Orthorhombic Nd3Co2Ge3 from first principles

The starting structure is that of Tm3Ru2Ge3 (Cmcm), with Tm replaced by Nd, and Ru replaced by Co.

VASP relaxed the atoms and the lattice in PBE, with PBE PAW potentials (Co, Ge_d, Nd_3), a 520 eV cutoff, Gaussian smearing of 0.1 eV and 7×7×2 k-points along the computed cell's own vectors. The spins are collinear and spin–orbit coupling is left out, so no moment has an orbital part. An atom's moment is the part within a sphere round it, so the atoms' moments needn't add up to the cell's. In a test, such moments on V to Ni lay typically 0.2 to 0.4 μB from measured ordered moments. In a test, a search of spin orders like the one below ended with antiparallel spins for three in four known antiferromagnets, and with parallel ones for seven in eight ferromagnets.

Computing times, on virtual CPUs of a shared Intel Xeon server
Method | k-points | Work | Runs | Total CPU time
PBE (VASP) | 7×7×2 | 1 cell of 16 atoms, relaxed | 7 | 8.2 h
A total includes any relaxation, mostly from another method's geometry, and further runs for band edges, spin states, other properties or references, whose cells and meshes can differ.

The 4f electrons of Nd are frozen in the core, as in Nd³⁺, so no computed moment includes theirs. By Hund's rules the free ion has 3.27 μB, from spin and orbit together, and a crystal's field can lower that. The PBE formation energy is against the pure elements, each relaxed by the same method, and has no fitted corrections. In a test on known compounds, such values lay typically 0.05 eV per atom from measured enthalpies, and over 0.18 in one case of ten. It doesn't show whether the crystal is stable against other compounds.

The crystal is orthorhombic, Cmcm (No. 63), with a = 4.249 Å, b = 11.004 Å, c = 14.309 Å. These and the sites are of the conventional cell, and the computed one has 16 atoms.

Element | Site | Position | Spin moment in PBE, without the 4f electrons of Nd (μB)
Co | 8f | 0, 0.2160, 0.5849 | 0.74
Ge | 8f | 0, 0.3700, 0.0414 | 0.02
Ge | 4c | 0, 0.6695, 1/4 | 0.01
Nd | 8f | 0, 0.0809, 0.1100 | 0.00
Nd | 4c | 0, 0.3617, 1/4 | −0.02

Net spin moment of the 16-atom cell, without the 4f electrons of Nd: PBE gives 3.01 μB
Formation energy: PBE gives −0.621 eV/atom
Volume: PBE gives 20.91 Å³ per atom

In PBE the state given has parallel spins, and no gap or one of under 0.1 eV. Its spins started with sizes of 2.5 μB on Co. The crystal was first relaxed from a start with parallel spins, and two other patterns of signs were then tried at that geometry. The first state is the one given. The nearest other had antiparallel spins that cancel, and lay 17 meV per atom of Co above it. An order that wasn't tried may lie lower. The relaxation kept the symmetry of the atoms and their starting spins. Any distortions of under 0.02 Å were then averaged out.